Computed properties of Sc3SbSe2 (C2/c)

The starting structure is a calculated one from the Alexandria database (agm003429328).

Structure relaxed by r2SCAN in our DFT code. Also run on that structure: the hybrid HSE06 (our DFT code). Relaxed separately: PBEsol (our DFT code) and the machine-learned potential MACE-MPA-0.

Computing times, on virtual CPUs of a shared AMD EPYC server
Method | k-points | One run
r2SCAN (our DFT code) | 5×5×5 | 84 s on 1 CPU
r2SCAN (VASP) | 5×5×5 | not given
PBEsol (our DFT code) | 5×5×5 | 49 s on 1 CPU
r2SCAN+SOC (our DFT code) | 5×5×5 | 71 s on 4 CPUs
HSE06 (our DFT code) | 5×5×5 | 90 s on 8 CPUs
MACE-MPA-0 | n/a | under 1 s on 1 CPU
One run is the wall time to compute the 12-atom cell from scratch, at fixed geometry with those k-points, plus any analysis of its bands, orbitals and charges, which differs between methods.

HSE06 tends to make a metal's bands too wide and its moments too large, so a GGA is often nearer to measurement. The density of states is a broadened average over interpolated bands, and can be 20% or more from the value at the Fermi level itself.

Monoclinic, C2/c (No. 15), with a = 6.873 Å, b = 11.889 Å, c = 6.868 Å, β = 109.4°
Sc 4d (1/4, 3/4, 0), 8f (0.266, 0.4114, 0.003)
Se 4e (0, 0.7465, 1/4), 4e (0, 0.0839, 1/4)
Sb 4e (0, 0.4207, 1/4)

Property | r2SCAN | HSE06 | PBEsol | MACE-MPA-0
Formation energy (eV/atom) | −1.584 | n/a | −1.442 | −1.375
Volume per atom (Å³) | 22.06 | n/a | 21.21 | 22.15
Bulk modulus (GPa) | n/a | n/a | 82 | 67
Density of states within 0.4 eV of E_F (states/eV per atom) | 0.53 | 0.43 | 0.51 | n/a
Shear modulus (GPa) | n/a | n/a | 45 | 41
Debye temperature from elasticity (K) | n/a | n/a | 345 | 332
Highest phonon at Γ (cm⁻¹) | n/a | n/a | 256 | 215

It has no band gap in r2SCAN, and the states at the Fermi level are mainly Sc d. It has none in HSE06 either.

At 0 K, PBEsol finds no imaginary vibration at the zone centre.